Relaxed structures: MgZnSe2

Biaxial strain was applied to MgZnSe2 in the (0001) plane. Positive strain is tensile. Indices refer to the conventional cell of the ordered crystal (R-3m). On the cubic axes of the simpler crystal in which Mg and Zn aren't told apart, (0001) is of the type {111}. The atoms and the rest of the lattice relaxed, so that the only stress is the imposed one.

MgZnSe2 (R-3m), relaxed in AM05 (Quantum ESPRESSO):
{"group": "R-3m", "cell": {"a": 3.796, "c": 18.602}, "sites": [["Mg", "3b", 0, 0, 0.5], ["Se", "6c", 0, 0, 0.2537], ["Zn", "3a", 0, 0, 0]]}

MgZnSe2 (R-3m), -2% biaxial strain in the (0001) plane, relaxed in PBEsol (VASP):
{"group": "R-3m", "cell": {"a": 3.719, "c": 18.834}, "sites": [["Mg", "3b", 0, 0, 0.5], ["Se", "6c", 0, 0, 0.2535], ["Zn", "3a", 0, 0, 0]]}

MgZnSe2 (R-3m), -2% biaxial strain in the (0001) plane, relaxed in r2SCAN (VASP):
{"group": "R-3m", "cell": {"a": 3.74, "c": 18.896}, "sites": [["Mg", "3b", 0, 0, 0.5], ["Se", "6c", 0, 0, 0.2527], ["Zn", "3a", 0, 0, 0]]}

MgZnSe2 (R-3m), -1% biaxial strain in the (0001) plane, relaxed in PBEsol (VASP):
{"group": "R-3m", "cell": {"a": 3.757, "c": 18.711}, "sites": [["Mg", "3b", 0, 0, 0.5], ["Se", "6c", 0, 0, 0.2535], ["Zn", "3a", 0, 0, 0]]}

MgZnSe2 (R-3m), -1% biaxial strain in the (0001) plane, relaxed in AM05 (Quantum ESPRESSO):
{"group": "R-3m", "cell": {"a": 3.758, "c": 18.72}, "sites": [["Mg", "3b", 0, 0, 0.5], ["Se", "6c", 0, 0, 0.2537], ["Zn", "3a", 0, 0, 0]]}

MgZnSe2 (R-3m), -1% biaxial strain in the (0001) plane, relaxed in r2SCAN (VASP):
{"group": "R-3m", "cell": {"a": 3.778, "c": 18.784}, "sites": [["Mg", "3b", 0, 0, 0.5], ["Se", "6c", 0, 0, 0.2527], ["Zn", "3a", 0, 0, 0]]}

MgZnSe2 (R-3m), +1% biaxial strain in the (0001) plane, relaxed in PBEsol (VASP):
{"group": "R-3m", "cell": {"a": 3.833, "c": 18.471}, "sites": [["Mg", "3b", 0, 0, 0.5], ["Se", "6c", 0, 0, 0.2535], ["Zn", "3a", 0, 0, 0]]}

MgZnSe2 (R-3m), +1% biaxial strain in the (0001) plane, relaxed in r2SCAN (VASP):
{"group": "R-3m", "cell": {"a": 3.854, "c": 18.568}, "sites": [["Mg", "3b", 0, 0, 0.5], ["Se", "6c", 0, 0, 0.2526], ["Zn", "3a", 0, 0, 0]]}

MgZnSe2 (R-3m), +2% biaxial strain in the (0001) plane, relaxed in PBEsol (VASP):
{"group": "R-3m", "cell": {"a": 3.871, "c": 18.353}, "sites": [["Mg", "3b", 0, 0, 0.5], ["Se", "6c", 0, 0, 0.2535], ["Zn", "3a", 0, 0, 0]]}

MgZnSe2 (R-3m), +2% biaxial strain in the (0001) plane, relaxed in r2SCAN (VASP):
{"group": "R-3m", "cell": {"a": 3.893, "c": 18.463}, "sites": [["Mg", "3b", 0, 0, 0.5], ["Se", "6c", 0, 0, 0.2526], ["Zn", "3a", 0, 0, 0]]}

MgZnSe2 (R-3m), +2% biaxial strain in the (0001) plane, other dimensions held, relaxed in PBEsol (VASP):
{"group": "R-3m", "cell": {"a": 3.871, "c": 18.59}, "sites": [["Mg", "3b", 0, 0, 0.5], ["Se", "6c", 0, 0, 0.2536], ["Zn", "3a", 0, 0, 0]]}

MgZnSe2 (R-3m), +2% biaxial strain in the (0001) plane, other dimensions held, relaxed in r2SCAN (VASP):
{"group": "R-3m", "cell": {"a": 3.893, "c": 18.675}, "sites": [["Mg", "3b", 0, 0, 0.5], ["Se", "6c", 0, 0, 0.2527], ["Zn", "3a", 0, 0, 0]]}
